Crystal record: In5BN6 (P31m)

In5BN6 was built from In5GaN6 (P31m; itself made from InN by substitution) by replacing Ga by B.

Method
Structure relaxed by LDA in the program VASP. Also run on that structure: the hybrid HSE06@PBE (GPAW). Relaxed separately: the machine-learned potential PET-OMat-S+D3(BJ).

Computing times, on virtual CPUs of a shared server
Method | k-points | One run
LDA (VASP) | 5×5×5 | not given
HSE06@PBE (GPAW) | 3×3×3 | 3.1 min on 4 CPUs
PET-OMat-S+D3(BJ) | n/a | under 1 s on 1 CPU
One run is the wall time to compute the 12-atom cell from scratch, at fixed geometry with those k-points, plus any analysis of its bands, orbitals and charges, which differs between methods.

Structure
The crystal is trigonal (P31m). Its primitive cell in fractional coordinates:
a, b, c = 5.792, 5.792, 5.385 Å; α, β, γ = 90°, 90°, 120°
N 0 0.7354 0.1011
N 0.6667 0.3333 0.6065
N 0.7354 0 0.1011
N 0.3333 0.6667 0.6065
N 0.2646 0.2646 0.1011
N 0 0 0.7071
B 0 0 0.9981
In 0 0.6903 0.4986
In 0.6667 0.3333 0.0013
In 0.6903 0 0.4986
In 0.3333 0.6667 0.0013
In 0.3097 0.3097 0.4986

In has 4 N at 2.09 to 2.22 Å; B has 4 N at 1.57 to 1.63 Å.

Properties
Property | LDA | HSE06@PBE | PET-OMat-S+D3(BJ)
Band gap (eV) | 0.24 | 1.17 | n/a
Formation energy (eV/atom) | −0.270 | n/a | −0.106
Volume per atom (Å³) | 13.04 | n/a | 13.55
Bulk modulus (GPa) | n/a | n/a | 146

The LDA gap is so narrow that the bands may be crossed or inverted. The tight-binding model GFN1-xTB disagrees on the volume per atom, giving 15.00 Å³.

Stability
At 0 K, PET-OMat-S+D3(BJ) finds no imaginary vibration in a supercell of 24 atoms.